Relaxed structures: Ga2AlAsSb2

In Ga2AlAsSb2, every As atom was replaced by N or P. Each began in the structure of Ga2AlAsSb2, and the atoms and the lattice relaxed within its symmetry.

Ga2AlAsSb2 (I-4m2), relaxed in LDA (VASP):
{"group": "I-4m2", "cell": {"a": 5.299, "c": 8.955}, "sites": [["Al", "2d", 0, 0.5, 0.75], ["As", "2a", 0, 0, 0], ["Ga", "4f", 0, 0.5, 0.0664], ["Sb", "4e", 0, 0, 0.3278]]}

Ga2AlAsSb2 (I-4m2), relaxed in OFR2 (VASP):
{"group": "I-4m2", "cell": {"a": 5.321, "c": 9.073}, "sites": [["Al", "2d", 0, 0.5, 0.75], ["As", "2a", 0, 0, 0], ["Ga", "4f", 0, 0.5, 0.0638], ["Sb", "4e", 0, 0, 0.3285]]}

Ga2AlNSb2 (I-4m2), unstable to distortion according to a learned potential, relaxed in PBEsol (our DFT code):
{"group": "I-4m2", "cell": {"a": 5.487, "c": 7.9}, "sites": [["Al", "2d", 0, 0.5, 0.75], ["Ga", "4f", 0, 0.5, 0.0762], ["N", "2a", 0, 0, 0], ["Sb", "4e", 0, 0, 0.2663]]}

Ga2AlNSb2 (I-4m2), unstable to distortion according to a learned potential, relaxed in LDA (VASP):
{"group": "I-4m2", "cell": {"a": 5.452, "c": 7.824}, "sites": [["Al", "2d", 0, 0.5, 0.75], ["Ga", "4f", 0, 0.5, 0.0766], ["N", "2a", 0, 0, 0], ["Sb", "4e", 0, 0, 0.2683]]}

Ga2AlNSb2 (I-4m2), unstable to distortion according to a learned potential, relaxed in r2SCAN (VASP):
{"group": "I-4m2", "cell": {"a": 5.582, "c": 7.912}, "sites": [["Al", "2d", 0, 0.5, 0.75], ["Ga", "4f", 0, 0.5, 0.0785], ["N", "2a", 0, 0, 0], ["Sb", "4e", 0, 0, 0.2618]]}

Ga2AlNSb2 (I-4m2), unstable to distortion according to a learned potential, relaxed in OFR2 (VASP):
{"group": "I-4m2", "cell": {"a": 5.502, "c": 7.873}, "sites": [["Al", "2d", 0, 0.5, 0.75], ["Ga", "4f", 0, 0.5, 0.0773], ["N", "2a", 0, 0, 0], ["Sb", "4e", 0, 0, 0.268]]}

Ga2AlNSb2 (I-4m2), unstable to distortion according to a learned potential, relaxed in HSE06 (our DFT code):
{"group": "I-4m2", "cell": {"a": 5.575, "c": 7.956}, "sites": [["Al", "2d", 0, 0.5, 0.75], ["Ga", "4f", 0, 0.5, 0.0775], ["N", "2a", 0, 0, 0], ["Sb", "4e", 0, 0, 0.2571]]}

Ga2AlPSb2 (I-4m2), unstable to distortion according to a learned potential, relaxed in PBEsol (our DFT code):
{"group": "I-4m2", "cell": {"a": 5.252, "c": 8.949}, "sites": [["Al", "2d", 0, 0.5, 0.75], ["Ga", "4f", 0, 0.5, 0.0601], ["P", "2a", 0, 0, 0], ["Sb", "4e", 0, 0, 0.3238]]}

Ga2AlPSb2 (I-4m2), unstable to distortion according to a learned potential, relaxed in LDA (VASP):
{"group": "I-4m2", "cell": {"a": 5.216, "c": 8.921}, "sites": [["Al", "2d", 0, 0.5, 0.75], ["Ga", "4f", 0, 0.5, 0.0587], ["P", "2a", 0, 0, 0], ["Sb", "4e", 0, 0, 0.3245]]}

Ga2AlPSb2 (I-4m2), unstable to distortion according to a learned potential, relaxed in r2SCAN (VASP):
{"group": "I-4m2", "cell": {"a": 5.223, "c": 9.318}, "sites": [["Al", "2d", 0, 0.5, 0.75], ["Ga", "4f", 0, 0.5, 0.0505], ["P", "2a", 0, 0, 0], ["Sb", "4e", 0, 0, 0.3307]]}

Ga2AlPSb2 (I-4m2), unstable to distortion according to a learned potential, relaxed in OFR2 (VASP):
{"group": "I-4m2", "cell": {"a": 5.228, "c": 9.106}, "sites": [["Al", "2d", 0, 0.5, 0.75], ["Ga", "4f", 0, 0.5, 0.055], ["P", "2a", 0, 0, 0], ["Sb", "4e", 0, 0, 0.3264]]}

Ga2AlPSb2 (I-4m2), unstable to distortion according to a learned potential, relaxed in HSE06 (our DFT code):
{"group": "I-4m2", "cell": {"a": 5.265, "c": 9.034}, "sites": [["Al", "2d", 0, 0.5, 0.75], ["Ga", "4f", 0, 0.5, 0.0594], ["P", "2a", 0, 0, 0], ["Sb", "4e", 0, 0, 0.3243]]}

Ga2AlPSb2 (I-4m2), held on the lattice of Ga2AlAsSb2, relaxed in PBEsol (our DFT code):
{"group": "I-4m2", "cell": {"a": 5.33, "c": 9.006}, "sites": [["Al", "2d", 0, 0.5, 0.75], ["Ga", "4f", 0, 0.5, 0.0616], ["P", "2a", 0, 0, 0], ["Sb", "4e", 0, 0, 0.3237]]}

Ga2AlPSb2 (I-4m2), held on the lattice of Ga2AlAsSb2, relaxed in LDA (VASP):
{"group": "I-4m2", "cell": {"a": 5.299, "c": 8.955}, "sites": [["Al", "2d", 0, 0.5, 0.75], ["Ga", "4f", 0, 0.5, 0.0607], ["P", "2a", 0, 0, 0], ["Sb", "4e", 0, 0, 0.3243]]}

Ga2AlPSb2 (I-4m2), held on the lattice of Ga2AlAsSb2, relaxed in r2SCAN (VASP):
{"group": "I-4m2", "cell": {"a": 5.33, "c": 9.231}, "sites": [["Al", "2d", 0, 0.5, 0.75], ["Ga", "4f", 0, 0.5, 0.0526], ["P", "2a", 0, 0, 0], ["Sb", "4e", 0, 0, 0.3271]]}

Ga2AlPSb2 (I-4m2), held on the lattice of Ga2AlAsSb2, relaxed in OFR2 (VASP):
{"group": "I-4m2", "cell": {"a": 5.321, "c": 9.073}, "sites": [["Al", "2d", 0, 0.5, 0.75], ["Ga", "4f", 0, 0.5, 0.0579], ["P", "2a", 0, 0, 0], ["Sb", "4e", 0, 0, 0.3256]]}

Ga2AlPSb2 (I-4m2), held on the lattice of Ga2AlAsSb2, relaxed in HSE06 (our DFT code):
{"group": "I-4m2", "cell": {"a": 5.321, "c": 9.169}, "sites": [["Al", "2d", 0, 0.5, 0.75], ["Ga", "4f", 0, 0.5, 0.059], ["P", "2a", 0, 0, 0], ["Sb", "4e", 0, 0, 0.3244]]}
